Relaxed structures: TaNbCN

One point defect at a time was put into TaNbCN: C vacancy (next to 2 Nb and 4 Ta); Ta vacancy (next to 4 C and 2 N); O interstitial. The perfect cell has 32 atoms. Its lattice was held, and the atoms relaxed.

A neutral C vacancy (next to 2 Nb and 4 Ta) in TaNbCN (Pmm2), 32-atom cell, relaxed in r2SCAN:
{"group": "Fmm2", "cell": {"a": 6.002, "b": 11.457, "c": 20.734}, "sites": [["C", "4a", 0, 0, 0.415], ["C", "4a", 0, 0, 0.6673], ["C", "4a", 0, 0, 0.9149], ["C", "8c", 0, 0.2481, 0.1685], ["C", "8c", 0, 0.2499, 0.4149], ["N", "8b", 0.25, 0.25, 0.042], ["N", "8b", 0.25, 0.25, 0.2919], ["N", "8d", 0.2462, 0, 0.0433], ["N", "8d", 0.2486, 0, 0.2912], ["Nb", "8c", 0, 0.1251, 0.584], ["Nb", "8c", 0, 0.1268, 0.0827], ["Nb", "16e", 0.2498, 0.1252, 0.9576], ["Ta", "8c", 0, 0.1248, 0.8338], ["Ta", "8c", 0, 0.1249, 0.3335], ["Ta", "16e", 0.2435, 0.1275, 0.7086]]}

A neutral C vacancy (next to 2 Nb and 4 Ta) in TaNbCN (Pmm2), 32-atom cell, relaxed in PBE:
{"group": "Fmm2", "cell": {"a": 6.019, "b": 11.499, "c": 20.789}, "sites": [["C", "4a", 0, 0, 0.4151], ["C", "4a", 0, 0, 0.6672], ["C", "4a", 0, 0, 0.9151], ["C", "8c", 0, 0.2481, 0.1682], ["C", "8c", 0, 0.2499, 0.4151], ["N", "8b", 0.25, 0.25, 0.042], ["N", "8b", 0.25, 0.25, 0.2918], ["N", "8d", 0.2462, 0, 0.0433], ["N", "8d", 0.249, 0, 0.2912], ["Nb", "8c", 0, 0.125, 0.5839], ["Nb", "8c", 0, 0.1267, 0.0826], ["Nb", "16e", 0.25, 0.1252, 0.9577], ["Ta", "8c", 0, 0.1247, 0.8339], ["Ta", "8c", 0, 0.1249, 0.3336], ["Ta", "16e", 0.244, 0.1273, 0.7084]]}

A neutral Ta vacancy (next to 4 C and 2 N) in TaNbCN (Pmm2), 32-atom cell, relaxed in r2SCAN:
{"group": "Fmm2", "cell": {"a": 6.002, "b": 11.457, "c": 20.734}, "sites": [["C", "16e", 0.2257, 0.132, 0.5393], ["C", "16e", 0.2486, 0.1244, 0.7899], ["N", "8c", 0, 0.1212, 0.4172], ["N", "8c", 0, 0.123, 0.6665], ["N", "8c", 0, 0.1238, 0.9177], ["N", "8c", 0, 0.1287, 0.1728], ["Nb", "4a", 0, 0, 0.3327], ["Nb", "4a", 0, 0, 0.8326], ["Nb", "8b", 0.25, 0.25, 0.4577], ["Nb", "8c", 0, 0.25, 0.3325], ["Nb", "8d", 0.2443, 0, 0.4624], ["Ta", "4a", 0, 0, 0.5798], ["Ta", "8b", 0.25, 0.25, 0.2089], ["Ta", "8c", 0, 0.2359, 0.0837], ["Ta", "8d", 0.2418, 0, 0.2084]]}

A neutral Ta vacancy (next to 4 C and 2 N) in TaNbCN (Pmm2), 32-atom cell, relaxed in PBE:
{"group": "Fmm2", "cell": {"a": 6.019, "b": 11.499, "c": 20.789}, "sites": [["C", "16e", 0.2252, 0.1319, 0.5391], ["C", "16e", 0.2487, 0.1245, 0.7901], ["N", "8c", 0, 0.1213, 0.4172], ["N", "8c", 0, 0.1233, 0.6667], ["N", "8c", 0, 0.1238, 0.9175], ["N", "8c", 0, 0.1285, 0.1729], ["Nb", "4a", 0, 0, 0.3329], ["Nb", "4a", 0, 0, 0.8328], ["Nb", "8b", 0.25, 0.25, 0.4576], ["Nb", "8c", 0, 0.25, 0.3326], ["Nb", "8d", 0.245, 0, 0.4623], ["Ta", "4a", 0, 0, 0.58], ["Ta", "8b", 0.25, 0.25, 0.209], ["Ta", "8c", 0, 0.236, 0.0833], ["Ta", "8d", 0.2421, 0, 0.2083]]}

A neutral O interstitial in TaNbCN (Pmm2), 32-atom cell, relaxed in r2SCAN:
{"group": "Fmm2", "cell": {"a": 6.002, "b": 11.457, "c": 20.734}, "sites": [["C", "8c", 0, 0.1238, 0.543], ["C", "8c", 0, 0.1255, 0.046], ["C", "8c", 0, 0.1261, 0.293], ["C", "8c", 0, 0.1316, 0.7902], ["N", "16e", 0.2332, 0.1338, 0.4211], ["N", "16e", 0.2487, 0.125, 0.6695], ["Nb", "4a", 0, 0, 0.2084], ["Nb", "4a", 0, 0, 0.7121], ["Nb", "8b", 0.25, 0.25, 0.0861], ["Nb", "8c", 0, 0.2492, 0.2098], ["Nb", "8d", 0.2449, 0, 0.5865], ["O", "4a", 0, 0, 0.8813], ["Ta", "4a", 0, 0, 0.4586], ["Ta", "4a", 0, 0, 0.971], ["Ta", "8b", 0.25, 0.25, 0.3348], ["Ta", "8c", 0, 0.2492, 0.9632], ["Ta", "8d", 0.2395, 0, 0.3302]]}

A neutral O interstitial in TaNbCN (Pmm2), 32-atom cell, relaxed in PBE:
{"group": "Fmm2", "cell": {"a": 6.019, "b": 11.499, "c": 20.789}, "sites": [["C", "8c", 0, 0.1239, 0.5433], ["C", "8c", 0, 0.1257, 0.0463], ["C", "8c", 0, 0.1263, 0.2926], ["C", "8c", 0, 0.1313, 0.79], ["N", "16e", 0.2335, 0.1336, 0.4212], ["N", "16e", 0.2489, 0.125, 0.6695], ["Nb", "4a", 0, 0, 0.2082], ["Nb", "4a", 0, 0, 0.7118], ["Nb", "8b", 0.25, 0.25, 0.0862], ["Nb", "8c", 0, 0.2493, 0.2096], ["Nb", "8d", 0.2449, 0, 0.5867], ["O", "4a", 0, 0, 0.8813], ["Ta", "4a", 0, 0, 0.4588], ["Ta", "4a", 0, 0, 0.9713], ["Ta", "8b", 0.25, 0.25, 0.3348], ["Ta", "8c", 0, 0.249, 0.9632], ["Ta", "8d", 0.2394, 0, 0.3298]]}
